Relaxed structures: Ti2HfCN2

In Ti2HfCN2, every Ti atom was replaced by Cr, Zr or W. Each began in the structure of Ti2HfCN2, and the atoms and the lattice relaxed within its symmetry.

Cr2HfCN2 (I4/mmm), held on the lattice of Ti2HfCN2, spin-polarized, relaxed in PBE (VASP):
{"group": "I4/mmm", "cell": {"a": 3.135, "c": 13.025}, "sites": [["C", "2b", 0, 0, 0.5], ["Cr", "4e", 0, 0, 0.3303], ["Hf", "2a", 0, 0, 0], ["N", "4e", 0, 0, 0.174]]}
